AuPTeI (Pmc21)

AuPTeI was modelled from AuTe2I (Pmma) by replacing 50% of the Te by P in an ordered pattern.

Method
VASP relaxed the cell in PBEsol, with PBE PAW potentials (P, Te, I, Au), a 450 eV cutoff, Gaussian smearing of 0.1 eV. A copy was also relaxed with the machine-learned potential PET-OMat-S.

Computing times, on virtual CPUs of a shared server
Method | k-points | One run
PBEsol (VASP) | 3×9×8 | not given
r2SCAN (GPAW) | 3×9×8 | 4.9 min on 4 CPUs
PET-OMat-S | n/a | under 1 s on 1 CPU
One run is the wall time to compute the 8-atom cell from scratch, at fixed geometry with those k-points, plus any analysis of its bands, orbitals and charges, which differs between methods.

A machine-learned potential finds that this structure, once disturbed, distorts and gains at least 61 meV per atom. The density of states is a broadened average over interpolated bands, and can be 20% or more from the value at the Fermi level itself. The formation energy's elemental references include the I2 molecule and orthorhombic P.

Properties
Property | PBEsol | PET-OMat-S
Formation energy (eV/atom) | −0.046 | −0.020
Volume per atom (Å³) | 26.83 | 28.31
Density of states within 0.4 eV of E_F (states/eV per atom) | 0.43 | n/a

It has no band gap in PBEsol.

Stability
At 0 K, PET-OMat-S finds it unstable, with imaginary vibration at the zone centre (down to 32i cm⁻¹).

Structure
data_AuPTeI
_symmetry_space_group_name_H-M 'Pmc21'
_symmetry_Int_Tables_number 26
_cell_length_a 3.888
_cell_length_b 4.385
_cell_length_c 12.59
_cell_angle_alpha 90
_cell_angle_beta 90
_cell_angle_gamma 90
loop_
_atom_site_label
_atom_site_fract_x
_atom_site_fract_y
_atom_site_fract_z
P1 0.5 0.1394 0.5736
Te1 0.5 0.245 0.9258
I1 0 0.2112 0.2374
Au1 0 0.5827 0.0131